Relaxed structures: ZnSe

Shear strain was applied to ZnSe between [110] and [001]. The strain is the decrease of the right angle between them, in hundredths of a radian. Only the atoms relaxed in the strained cells.

ZnSe (F-43m), relaxed in WC (SIESTA):
{"group": "F-43m", "cell": {"a": 5.682}, "sites": [["Se", "4c", 0.25, 0.25, 0.25], ["Zn", "4a", 0, 0, 0]]}

ZnSe (F-43m), +1.2% shear strain between [110] and [001], relaxed in HSE06 (VASP):
{"group": "Cm", "cell": {"a": 6.941, "b": 4.03, "c": 4.03, "beta": 124.81}, "sites": [["Se", "2a", 0.25, 0, 0.7486], ["Zn", "2a", 0.5, 0.5, 0.0014]]}

ZnSe (F-43m), +1.2% shear strain between [110] and [001], relaxed in PBEsol (ABINIT):
{"group": "Cm", "cell": {"a": 6.859, "b": 3.983, "c": 3.983, "beta": 124.81}, "sites": [["Se", "2a", 0.25, 0.5, 0.2515], ["Zn", "2a", 0, 0, 0.9985]]}

ZnSe (F-43m), +1.2% shear strain between [110] and [001], relaxed in r2SCAN (VASP):
{"group": "Cm", "cell": {"a": 6.899, "b": 4.006, "c": 4.006, "beta": 124.81}, "sites": [["Se", "2a", 0.25, 0.5, 0.2515], ["Zn", "2a", 0.5, 0.5, 0.9986]]}

ZnSe (F-43m), +1.2% shear strain between [110] and [001], relaxed in WC (SIESTA):
{"group": "Cm", "cell": {"a": 6.92, "b": 4.018, "c": 4.018, "beta": 124.81}, "sites": [["Se", "2a", 0.25, 0.5, 0.2517], ["Zn", "2a", 0, 0, 0.9983]]}

ZnSe (F-43m), +2.4% shear strain between [110] and [001], relaxed in HSE06 (VASP):
{"group": "Cm", "cell": {"a": 6.901, "b": 4.03, "c": 4.03, "beta": 124.35}, "sites": [["Se", "2a", 0.2501, 0, 0.7472], ["Zn", "2a", 0.4999, 0.5, 0.0028]]}

ZnSe (F-43m), +2.4% shear strain between [110] and [001], relaxed in PBEsol (ABINIT):
{"group": "Cm", "cell": {"a": 6.82, "b": 3.983, "c": 3.983, "beta": 124.35}, "sites": [["Se", "2a", 0.2499, 0.5, 0.2529], ["Zn", "2a", 0.0001, 0, 0.9971]]}

ZnSe (F-43m), +2.4% shear strain between [110] and [001], relaxed in r2SCAN (VASP):
{"group": "Cm", "cell": {"a": 6.86, "b": 4.006, "c": 4.006, "beta": 124.35}, "sites": [["Se", "2a", 0.25, 0.5, 0.2529], ["Zn", "2a", 0, 0, 0.9971]]}

ZnSe (F-43m), +2.4% shear strain between [110] and [001], relaxed in WC (SIESTA):
{"group": "Cm", "cell": {"a": 6.881, "b": 4.018, "c": 4.018, "beta": 124.35}, "sites": [["Se", "2a", 0.2499, 0.5, 0.2532], ["Zn", "2a", 0.0001, 0, 0.9968]]}

ZnSe (F-43m), +3.6% shear strain between [110] and [001], relaxed in HSE06 (VASP):
{"group": "Cm", "cell": {"a": 6.862, "b": 4.03, "c": 4.031, "beta": 123.88}, "sites": [["Se", "2a", 0.2501, 0, 0.7459], ["Zn", "2a", 0.4999, 0.5, 0.0041]]}

ZnSe (F-43m), +3.6% shear strain between [110] and [001], relaxed in PBEsol (ABINIT):
{"group": "Cm", "cell": {"a": 6.781, "b": 3.983, "c": 3.983, "beta": 123.88}, "sites": [["Se", "2a", 0.2499, 0.5, 0.2544], ["Zn", "2a", 0.0001, 0, 0.9956]]}

ZnSe (F-43m), +3.6% shear strain between [110] and [001], relaxed in LDA (Quantum ESPRESSO):
{"group": "Cm", "cell": {"a": 6.699, "b": 3.935, "c": 3.935, "beta": 123.88}, "sites": [["Se", "2a", 0.2499, 0.5, 0.2546], ["Zn", "2a", 0.0001, 0, 0.9954]]}

ZnSe (F-43m), +3.6% shear strain between [110] and [001], relaxed in WC (SIESTA):
{"group": "Cm", "cell": {"a": 6.841, "b": 4.018, "c": 4.019, "beta": 123.88}, "sites": [["Se", "2a", 0.2498, 0.5, 0.2547], ["Zn", "2a", 0.0002, 0, 0.9953]]}
